Computed properties of Sr5CaAg4In2 (C2/m)

This crystal was modelled from Ca3Ag2Zn (Cmmm) by replacing 83.3% of the Ca by Sr in an ordered pattern, then replacing Zn by In.

How was it computed?
The DFT code relaxed the cell in r2SCAN, with the DFT code's soft PAW datasets, plane waves to 500 eV, Gaussian smearing of 0.1 eV. A copy was also relaxed with the hybrid HSE06 and PBEsol.

Computing times, on virtual CPUs of a shared AMD EPYC server
Method | k-points | One run
r2SCAN | 5×5×4 | 2.4 min on 1 CPU
PBEsol | 5×5×4 | 93 s on 1 CPU
r2SCAN+SOC | 5×5×4 | 2.5 min on 4 CPUs
HSE06 | 5×5×4 | 4.3 min on 8 CPUs
One run is the wall time to compute the 12-atom cell from scratch, at fixed geometry with those k-points, plus any analysis of its bands, orbitals and charges, which differs between methods.

HSE06 tends to make a metal's bands too wide and its moments too large, so a GGA is often nearer to measurement. The density of states is a broadened average over interpolated bands, and can be 20% or more from the value at the Fermi level itself.

What does the calculation predict?
Property | r2SCAN | HSE06 | PBEsol
Formation energy (eV/atom) | −0.343 | −0.306 | −0.308
Volume per atom (Å³) | 30.04 | 31.05 | 28.73
Bulk modulus (GPa) | n/a | n/a | 34
Density of states within 0.4 eV of E_F (states/eV per atom) | 0.58 | 0.52 | 0.62
Shear modulus (GPa) | n/a | n/a | 16
Debye temperature from elasticity (K) | n/a | n/a | 188

It has no band gap in r2SCAN. It has none in HSE06 either.

What is known of its stability?
At 0 K, r2SCAN finds it unstable, with imaginary vibration at the zone centre (down to 36i cm⁻¹).

Where are the atoms?
The crystal is monoclinic (C2/m). Its primitive cell in fractional coordinates:
a, b, c = 6.771, 6.771, 8.844 Å; α, β, γ = 105°, 75°, 110.49°
Sr 0 0 0
Sr 0.1625 0.8375 0.3415
Sr 0.6668 0.3332 0.3412
Sr 0.3332 0.6668 0.6588
Sr 0.8375 0.1625 0.6585
Ca 0.5 0.5 0
In 0.5 0 0
In 0 0.5 0
Ag 0.3425 0.1866 0.6883
Ag 0.8134 0.6575 0.6883
Ag 0.6575 0.8134 0.3117
Ag 0.1866 0.3425 0.3117